Relaxed structures: HfZrTi2Si8

In HfZrTi2Si8, one Si atom in 24 (site 4 of 6) was replaced by Al or As. All runs used one cell of 36 atoms, in which the atoms and the lattice relaxed.

HfZrTi2Si8 (C2), relaxed in r2SCAN:
{"group": "C2", "cell": {"a": 3.597, "b": 14.189, "c": 7.214, "beta": 90.01}, "sites": [["Hf", "2b", 0, 0.1066, 0.5], ["Si", "2a", 0, 0.437, 0], ["Si", "2a", 0, 0.7571, 0], ["Si", "2b", 0, 0.4367, 0.5], ["Si", "2b", 0, 0.7561, 0.5], ["Si", "4c", 0, 0.2567, 0.7492], ["Si", "4c", 0, 0.5466, 0.7488], ["Ti", "4c", 0, 0.8967, 0.7496], ["Zr", "2a", 0, 0.1064, 0]]}

HfZrTi2Si8 (started in C2), relaxed in PBEsol (doubtful: it relaxed to a cell whose proportions differ from the given one's by over 8%):
{"group": "Amm2", "cell": {"a": 7.198, "b": 3.588, "c": 13.96}, "sites": [["Hf", "2b", 0.5, 0, 0.1055], ["Si", "2a", 0, 0, 0.4352], ["Si", "2a", 0, 0, 0.7569], ["Si", "2b", 0.5, 0, 0.4351], ["Si", "2b", 0.5, 0, 0.756], ["Si", "4c", 0.2507, 0, 0.2564], ["Si", "4c", 0.251, 0, 0.5489], ["Ti", "4c", 0.2505, 0, 0.8977], ["Zr", "2a", 0, 0, 0.1054]]}

Al substituting for Si (site 4 of 6) in HfZrTi2Si8 (C2), 1 in 24, relaxed in r2SCAN:
36
Lattice="-7.2243 3.6119 0 0.0004 5.4187 -7.0782 -0.0004 -5.4187 -7.0782" pbc="T T T"
Si -3.614 1.834 -13.219
Ti -1.814 -0.007 -12.701
Ti -5.467 3.608 -12.724
Si -3.615 -0.002 -10.704
Si -0.008 0 -10.713
Si -5.423 1.791 -10.709
Si -1.804 1.792 -10.708
Al -3.612 3.612 -10.716
Hf -3.612 -1.807 -8.58
Zr -0.003 -1.812 -8.571
Hf -3.612 1.765 -8.555
Zr 0 1.806 -8.572
Hf -3.612 5.459 -8.555
Si -5.394 3.612 -7.791
Si -1.83 3.612 -7.791
Si -1.82 -3.605 -7.725
Si -5.405 -0.008 -7.725
Si -1.817 -0.008 -7.728
Si -5.407 7.232 -7.728
Si 0 -3.612 -6.182
Si -7.203 3.618 -6.205
Si -3.612 3.612 -6.204
Si -0.021 3.607 -6.205
Si -3.611 -0.029 -6.141
Ti -1.758 -1.802 -5.646
Ti -5.411 1.813 -5.622
Ti -1.808 1.809 -5.624
Ti -5.416 5.415 -5.624
Si -5.42 0.013 -3.63
Si -1.801 0.014 -3.63
Si -7.216 1.806 -3.635
Si -3.609 1.808 -3.626
Si 0 1.806 -3.64
Si -5.411 3.613 -3.635
Si -1.813 3.611 -3.635
Zr -7.221 3.617 -1.493

Al substituting for Si (site 4 of 6) in HfZrTi2Si8 (C2), 1 in 24, relaxed in PBEsol (doubtful: it relaxed to a cell whose proportions differ from the given one's by over 8%):
36
Lattice="-7.2107 3.6015 0 0.0006 5.4034 -6.9639 -0.0006 -5.4034 -6.9639" pbc="T T T"
Si -3.607 1.828 -12.988
Ti -1.808 -0.006 -12.509
Ti -5.455 3.598 -12.53
Si -3.608 -0.003 -10.532
Si -0.006 -0.001 -10.534
Si -5.414 1.786 -10.532
Si -1.799 1.787 -10.53
Al -3.605 3.602 -10.537
Hf -3.606 -1.802 -8.428
Zr -0.001 -1.806 -8.42
Hf -3.605 1.76 -8.403
Zr 0 1.801 -8.418
Hf -3.605 5.444 -8.403
Si -5.384 3.602 -7.696
Si -1.826 3.602 -7.696
Si -1.813 -3.594 -7.632
Si -5.399 -0.009 -7.632
Si -1.81 -0.009 -7.634
Si -5.4 7.213 -7.634
Si 0 -3.602 -6.056
Si -7.19 3.607 -6.079
Si -3.605 3.602 -6.08
Si -0.02 3.596 -6.079
Si -3.604 -0.028 -6.024
Ti -1.756 -1.797 -5.567
Ti -5.403 1.807 -5.545
Ti -1.803 1.803 -5.547
Ti -5.407 5.4 -5.547
Si -5.412 0.014 -3.566
Si -1.797 0.015 -3.568
Si -7.205 1.801 -3.571
Si -3.603 1.803 -3.568
Si 0 1.801 -3.577
Si -5.403 3.602 -3.572
Si -1.807 3.601 -3.572
Zr -7.21 3.606 -1.456

As substituting for Si (site 4 of 6) in HfZrTi2Si8 (C2), 1 in 24, relaxed in r2SCAN:
36
Lattice="-7.2242 3.6068 0 0.0003 5.4108 -7.1134 -0.0003 -5.4108 -7.1134" pbc="T T T"
Si -3.611 1.791 -13.365
Ti -1.804 0.001 -12.755
Ti -5.402 3.609 -12.745
Si -3.608 -0.002 -10.756
Si -5.446 1.746 -10.765
Si -1.764 1.746 -10.765
Si -7.198 3.594 -10.773
As -3.612 3.607 -10.735
Hf -3.612 -1.804 -8.637
Zr -7.216 1.805 -8.639
Hf -3.612 1.795 -8.63
Zr 0 1.804 -8.631
Hf -3.612 5.419 -8.63
Si -1.807 -3.604 -7.785
Si -5.418 -0.004 -7.785
Si -1.806 -0.005 -7.783
Si -5.411 3.606 -7.751
Si -1.813 3.608 -7.751
Si -5.418 7.219 -7.783
Si -3.614 0.013 -6.252
Si 0 -3.607 -6.216
Si -0.007 -0.002 -6.208
Si -3.612 3.607 -6.194
Si -7.217 7.216 -6.208
Ti -1.822 -1.806 -5.632
Ti -5.42 1.803 -5.642
Ti -1.813 1.804 -5.642
Ti -5.411 5.41 -5.642
Si -0.026 -1.791 -3.659
Si -5.461 0.057 -3.652
Si -1.778 0.057 -3.652
Si 0 1.804 -3.661
Si -5.414 3.606 -3.652
Si -1.81 3.608 -3.652
Si -3.617 1.805 -3.642
Zr -0.008 -0.002 -1.526

As substituting for Si (site 4 of 6) in HfZrTi2Si8 (C2), 1 in 24, relaxed in PBEsol (doubtful: it relaxed to a cell whose proportions differ from the given one's by over 8%):
36
Lattice="-7.2109 3.5976 0 0.0002 5.3968 -6.9909 -0.0002 -5.3968 -6.9909" pbc="T T T"
Si -3.604 1.784 -13.11
Ti -1.801 0 -12.551
Ti -5.391 3.599 -12.54
Si -3.601 -0.003 -10.571
Si -5.434 1.745 -10.576
Si -1.762 1.743 -10.576
Si -7.184 3.585 -10.584
As -3.605 3.598 -10.553
Hf -3.606 -1.799 -8.471
Zr -7.204 1.8 -8.473
Hf -3.605 1.793 -8.466
Zr 0 1.799 -8.467
Hf -3.606 5.403 -8.466
Si -1.803 -3.595 -7.683
Si -5.408 -0.003 -7.683
Si -1.802 -0.004 -7.681
Si -5.409 7.199 -7.681
Si -5.403 3.597 -7.649
Si -1.807 3.598 -7.649
Si 0 -3.598 -6.084
Si -3.607 0.014 -6.119
Si -0.008 -0.002 -6.076
Si -3.605 3.598 -6.064
Si -7.203 7.197 -6.076
Ti -5.41 1.799 -5.56
Ti -1.808 1.801 -5.56
Ti -5.402 5.395 -5.56
Ti -1.82 -1.801 -5.55
Si -0.027 -1.786 -3.593
Si -5.449 0.055 -3.585
Si -1.777 0.054 -3.585
Si -3.61 1.802 -3.58
Si 0 1.799 -3.594
Si -5.406 3.597 -3.584
Si -1.805 3.599 -3.584
Zr -0.007 -0.002 -1.482
